Relaxed structures: RbKLi2Se2

One point defect at a time was put into RbKLi2Se2: K vacancy; K-on-Rb antisite. The perfect cell has 48 atoms. Its lattice was held, and the atoms relaxed.

RbKLi2Se2 (P4mm), relaxed in PBEsol:
{"group": "P4mm", "cell": {"a": 4.506, "c": 7.341}, "sites": [["K", "1b", 0.5, 0.5, 0.3223], ["Li", "2c", 0, 0.5, 0.6524], ["Rb", "1a", 0, 0, 0.9965], ["Se", "1a", 0, 0, 0.4643], ["Se", "1b", 0.5, 0.5, 0.8367]]}

A neutral K vacancy in RbKLi2Se2 (P4mm), 48-atom cell, relaxed in r2SCAN:
{"group": "I4mm", "cell": {"a": 12.878, "c": 14.807}, "sites": [["K", "2a", 0, 0, 0.6614], ["K", "4b", 0, 0.5, 0.1591], ["K", "8c", 0.2484, 0.2484, 0.1623], ["Li", "8c", 0.1187, 0.1187, 0.3177], ["Li", "8c", 0.1258, 0.1258, 0.8227], ["Li", "16e", 0.1225, 0.3747, 0.8286], ["Rb", "8d", 0, 0.2383, 0.005], ["Rb", "8d", 0, 0.2489, 0.4964], ["Se", "2a", 0, 0, 0.4199], ["Se", "2a", 0, 0, 0.9033], ["Se", "4b", 0, 0.5, 0.423], ["Se", "8c", 0.2487, 0.2487, 0.9175], ["Se", "8d", 0, 0.2515, 0.7311], ["Se", "8d", 0, 0.2561, 0.237]]}

A neutral K vacancy in RbKLi2Se2 (P4mm), 48-atom cell, relaxed in PBEsol:
{"group": "I4mm", "cell": {"a": 12.745, "c": 14.683}, "sites": [["K", "2a", 0, 0, 0.6617], ["K", "4b", 0, 0.5, 0.1591], ["K", "8c", 0.2484, 0.2484, 0.1624], ["Li", "8c", 0.1191, 0.1191, 0.3182], ["Li", "8c", 0.126, 0.126, 0.8227], ["Li", "16e", 0.1224, 0.3748, 0.8286], ["Rb", "8d", 0, 0.2385, 0.0044], ["Rb", "8d", 0, 0.2489, 0.4962], ["Se", "2a", 0, 0, 0.4208], ["Se", "2a", 0, 0, 0.9041], ["Se", "4b", 0, 0.5, 0.4236], ["Se", "8c", 0.249, 0.249, 0.9179], ["Se", "8d", 0, 0.2515, 0.7308], ["Se", "8d", 0, 0.2561, 0.2364]]}

A neutral K-on-Rb antisite in RbKLi2Se2 (P4mm), 48-atom cell, relaxed in r2SCAN:
{"group": "I4mm", "cell": {"a": 12.878, "c": 14.807}, "sites": [["K", "2a", 0, 0, 0.9932], ["K", "8d", 0, 0.2495, 0.1601], ["K", "8d", 0, 0.2498, 0.6615], ["Li", "8c", 0.1247, 0.1247, 0.8271], ["Li", "8c", 0.1249, 0.1249, 0.3251], ["Li", "16e", 0.1252, 0.3746, 0.8265], ["Rb", "2a", 0, 0, 0.4989], ["Rb", "4b", 0, 0.5, 0.4986], ["Rb", "8c", 0.25, 0.25, 0.499], ["Se", "2a", 0, 0, 0.2277], ["Se", "2a", 0, 0, 0.733], ["Se", "4b", 0, 0.5, 0.2333], ["Se", "8c", 0.2496, 0.2496, 0.7329], ["Se", "8d", 0, 0.2482, 0.9193], ["Se", "8d", 0, 0.2495, 0.4174]]}

A neutral K-on-Rb antisite in RbKLi2Se2 (P4mm), 48-atom cell, relaxed in PBEsol:
{"group": "I4mm", "cell": {"a": 12.745, "c": 14.683}, "sites": [["K", "2a", 0, 0, 0.9933], ["K", "8d", 0, 0.2495, 0.1602], ["K", "8d", 0, 0.2498, 0.6615], ["Li", "8c", 0.1248, 0.1248, 0.827], ["Li", "8c", 0.1249, 0.1249, 0.3252], ["Li", "16e", 0.1252, 0.3746, 0.8265], ["Rb", "2a", 0, 0, 0.4986], ["Rb", "4b", 0, 0.5, 0.4983], ["Rb", "8c", 0.25, 0.25, 0.4986], ["Se", "2a", 0, 0, 0.2279], ["Se", "2a", 0, 0, 0.7326], ["Se", "4b", 0, 0.5, 0.2329], ["Se", "8c", 0.2496, 0.2496, 0.7325], ["Se", "8d", 0, 0.2484, 0.9198], ["Se", "8d", 0, 0.2496, 0.4181]]}
